Relaxed structures: SrMgPdZn

One point defect at a time was put into SrMgPdZn: Mg vacancy; Pd-on-Mg antisite. The perfect cell has 32 atoms. Its lattice was held, and the atoms relaxed.

SrMgPdZn (R3m), relaxed in PBEsol:
{"group": "R3m", "cell": {"a": 4.55, "c": 15.915}, "sites": [["Mg", "3a", 0, 0, 0.489], ["Pd", "3a", 0, 0, 0.8103], ["Sr", "3a", 0, 0, 0.9998], ["Zn", "3a", 0, 0, 0.1949]]}

A neutral Mg vacancy in SrMgPdZn (R3m), 32-atom cell, relaxed in r2SCAN:
{"group": "R3m", "cell": {"a": 9.152, "c": 32.419}, "sites": [["Mg", "3a", 0, 0, 0.7513], ["Mg", "9b", 0.0177, 0.5089, 0.2532], ["Mg", "9b", 0.1667, 0.3334, 0.0884], ["Pd", "3a", 0, 0, 0.0936], ["Pd", "3a", 0, 0, 0.6058], ["Pd", "9b", 0.0002, 0.5001, 0.0942], ["Pd", "9b", 0.0197, 0.5098, 0.5951], ["Sr", "3a", 0, 0, 0.5023], ["Sr", "3a", 0, 0, 0.9999], ["Sr", "9b", 0.002, 0.501, 0.9989], ["Sr", "9b", 0.0077, 0.5038, 0.4983], ["Zn", "3a", 0, 0, 0.4048], ["Zn", "3a", 0, 0, 0.9031], ["Zn", "9b", 0.1023, 0.2046, 0.239], ["Zn", "9b", 0.1672, 0.3343, 0.7356]]}

A neutral Mg vacancy in SrMgPdZn (R3m), 32-atom cell, relaxed in PBEsol:
{"group": "R3m", "cell": {"a": 9.1, "c": 31.829}, "sites": [["Mg", "3a", 0, 0, 0.75], ["Mg", "9b", 0.1667, 0.3334, 0.0776], ["Mg", "9b", 0.1758, 0.3517, 0.5803], ["Pd", "3a", 0, 0, 0.4056], ["Pd", "3a", 0, 0, 0.892], ["Pd", "9b", 0.0001, 0.5001, 0.4053], ["Pd", "9b", 0.176, 0.3519, 0.2377], ["Sr", "3a", 0, 0, 0.5002], ["Sr", "3a", 0, 0, 0.9971], ["Sr", "9b", 0.1689, 0.3379, 0.8345], ["Sr", "9b", 0.1718, 0.3435, 0.3351], ["Zn", "3a", 0, 0, 0.0953], ["Zn", "3a", 0, 0, 0.5973], ["Zn", "9b", 0.0016, 0.5008, 0.0986], ["Zn", "9b", 0.2072, 0.1036, 0.2621]]}

A neutral Pd-on-Mg antisite in SrMgPdZn (R3m), 32-atom cell, relaxed in r2SCAN:
{"group": "R3m", "cell": {"a": 9.152, "c": 32.419}, "sites": [["Mg", "3a", 0, 0, 0.7571], ["Mg", "9b", 0, 0.5, 0.7549], ["Mg", "9b", 0.0014, 0.5007, 0.256], ["Pd", "3a", 0, 0, 0.0946], ["Pd", "3a", 0, 0, 0.2437], ["Pd", "3a", 0, 0, 0.5935], ["Pd", "9b", 0.0003, 0.5001, 0.094], ["Pd", "9b", 0.0053, 0.5026, 0.5957], ["Sr", "3a", 0, 0, 0.0006], ["Sr", "3a", 0, 0, 0.5008], ["Sr", "9b", 0.0107, 0.5053, 0.9994], ["Sr", "9b", 0.1715, 0.3429, 0.8346], ["Zn", "3a", 0, 0, 0.4039], ["Zn", "3a", 0, 0, 0.9047], ["Zn", "9b", 0.0019, 0.5009, 0.4035], ["Zn", "9b", 0.0143, 0.5072, 0.9037]]}

A neutral Pd-on-Mg antisite in SrMgPdZn (R3m), 32-atom cell, relaxed in PBEsol:
{"group": "R3m", "cell": {"a": 9.1, "c": 31.829}, "sites": [["Mg", "3a", 0, 0, 0.7424], ["Mg", "9b", 0.1668, 0.3336, 0.0783], ["Mg", "9b", 0.1672, 0.3344, 0.5772], ["Pd", "3a", 0, 0, 0.2558], ["Pd", "3a", 0, 0, 0.4049], ["Pd", "3a", 0, 0, 0.9062], ["Pd", "9b", 0.1669, 0.3337, 0.7388], ["Pd", "9b", 0.1687, 0.3375, 0.2372], ["Sr", "3a", 0, 0, 0.4994], ["Sr", "3a", 0, 0, 0.9993], ["Sr", "9b", 0.0099, 0.505, 0.9988], ["Sr", "9b", 0.1729, 0.3457, 0.834], ["Zn", "3a", 0, 0, 0.0964], ["Zn", "3a", 0, 0, 0.5959], ["Zn", "9b", 0.1678, 0.3356, 0.4306], ["Zn", "9b", 0.1734, 0.3467, 0.9302]]}
